SrAl2SnSi (I4mm)

This crystal was derived from SrMg2SnSi (I4mm) by replacing Mg by Al.

Method
PBEsol: plane-wave DFT (our DFT code), gave the structure
HSE06: hybrid DFT (our DFT code), relaxed for itself

Computing times, on virtual CPUs of a shared AMD EPYC server
Method | k-points | One run
PBEsol (our DFT code) | 8×8×8 | 33 s on 1 CPU
SCAN+rVV10 (VASP) | 8×8×8 | not given
HSE06 (our DFT code) | 7×7×7 | 44 s on 4 CPUs
One run is the wall time to compute the 5-atom cell from scratch, at fixed geometry with those k-points, plus any analysis of its bands, orbitals and charges, which differs between methods.

PBEsol: This metal's shear constants change too much with the k-mesh or smearing to give. The plasma energy is the unscreened one, from the bands' slopes on the Fermi surface, which was sampled on a fine grid of its own, and not on the k-mesh. It is not the plasmon's energy, which is shifted by transitions between bands. Among metals that have been measured, Drude fits to optical data mostly come within 10% of such values for simple and noble metals. They are up to about 40% lower for transition metals and their compounds, and lower still for strongly correlated ones. The mean over directions is a root mean square. The resistivity is only the part that phonons cause in a perfect, ordered crystal, by the Boltzmann equation with harmonic phonons and no thermal expansion. In tests, half of 74 compounds measured 1.1 to 2 times r2SCAN's value, or 1.2 to 2.1 times PBEsol's, in part from their defects. A quarter measured more, carbides often several times as much, and a few about a third less than was computed. The mean over directions is the inverse of the mean conductivity, and is near a polycrystal's value. HSE06 tends to make a metal's bands too wide and its moments too large, so a GGA is often nearer to measurement.

Structure
The crystal is tetragonal (I4mm). Its primitive cell in POSCAR format:
SrAl2SnSi
1.0
0 -4.3151 0
-4.3151 0 0
2.1575 -2.1575 -6.1263
Al Si Sr Sn
2 1 1 1
Direct
0.7365 0.7635 0.5269
0.2365 0.2635 0.5269
0.6223 0.3777 0.7555
0.0084 0.9916 0.9831
0.379 0.621 0.2419

Properties
Property | PBEsol | HSE06
Formation energy (eV/atom) | −0.245 | −0.225
Volume per atom (Å³) | 22.81 | 23.87
Resistivity from phonons at 300 K (mean over directions), in μΩ cm | 34.2 | n/a
Drude plasma energy (mean over directions), in eV | 4.55 | n/a

It has no band gap in PBEsol. It has none in HSE06 either. BLYP in the program VASP has no result, as it relaxes the crystal to another structure. r2SCAN in our DFT code has no result, as it relaxes the crystal to another structure.

Stability
At 0 K, PBEsol finds no imaginary vibration in a supercell of 135 atoms.